Orthorhombic SrNi2AuIn3 from first principles

The starting structure is that of SrAu3In3 (Pmmn), with the Au on one of its sites replaced by Ni.

Method
VASP relaxed the atoms and the lattice in PBE, with PBE PAW potentials (Ni_pv, Sr_sv, In_d, Au), a 520 eV cutoff, Gaussian smearing of 0.1 eV and 6×3×3 k-points along the computed cell's own vectors. The spins are collinear and spin–orbit coupling is left out, so no moment has an orbital part. An atom's moment is the part within a sphere round it, so the atoms' moments needn't add up to the cell's.

Computing times, on virtual CPUs of a shared Intel Xeon server
Method | k-points | Work | Runs | Total CPU time
PBE (VASP) | 6×3×3 | 1 cell of 14 atoms, relaxed | 7 | 9 h
A total includes any relaxation, mostly from another method's geometry, and further runs for band edges, spin states, other properties or references, whose cells and meshes can differ.

The PBE formation energy is against the pure elements, each relaxed by the same method, and has no fitted corrections. In a test on known compounds, such values lay typically 0.05 eV per atom from measured enthalpies, and over 0.18 in one case of ten. It doesn't show whether the crystal is stable against other compounds.

Structure
The crystal is orthorhombic (Pmmn). Its 14-atom cell in JSON:
{"lattice_angstrom": [[4.1534, 0.0, 0.0], [0.0, 8.0903, 0.0], [0.0, 0.0, 8.9359]], "species": ["Ni", "Ni", "Ni", "Ni", "Sr", "Sr", "In", "In", "In", "In", "In", "In", "Au", "Au"], "fractional": [[0.0, 0.7173, 0.5639], [0.5, 0.7827, 0.4361], [0.5, 0.2173, 0.4361], [0.0, 0.2827, 0.5639], [0.5, 0.0, 0.716], [0.0, 0.5, 0.284], [0.0, 0.3063, 0.8556], [0.5, 0.1937, 0.1444], [0.0, 0.6937, 0.8556], [0.0, 0.0, 0.3961], [0.5, 0.8063, 0.1444], [0.5, 0.5, 0.6039], [0.5, 0.5, 0.9877], [0.0, 0.0, 0.0123]]}

Spin moments in μB, in the same order of atoms:
PBE: 0.00 0.00 0.00 0.00 0.00 0.00 0.00 0.00 0.00 0.00 0.00 0.00 0.00 0.00

Results
Net spin moment of the 14-atom cell: PBE gives 0.00 μB
Formation energy: PBE gives −0.272 eV/atom
Volume: PBE gives 21.45 Å³ per atom

In PBE the state given has no atom with a moment of 0.1 μB or more, and no gap or one of under 0.1 eV. Its spins started with sizes of 1.5 μB on Ni. The crystal was first relaxed from a start with parallel spins, and two other patterns of signs were then tried at that geometry. Both ended with much the same moments as the first. An order that wasn't tried may lie lower. The relaxation kept the symmetry of the atoms and their starting spins. Any distortions of under 0.02 Å were then averaged out.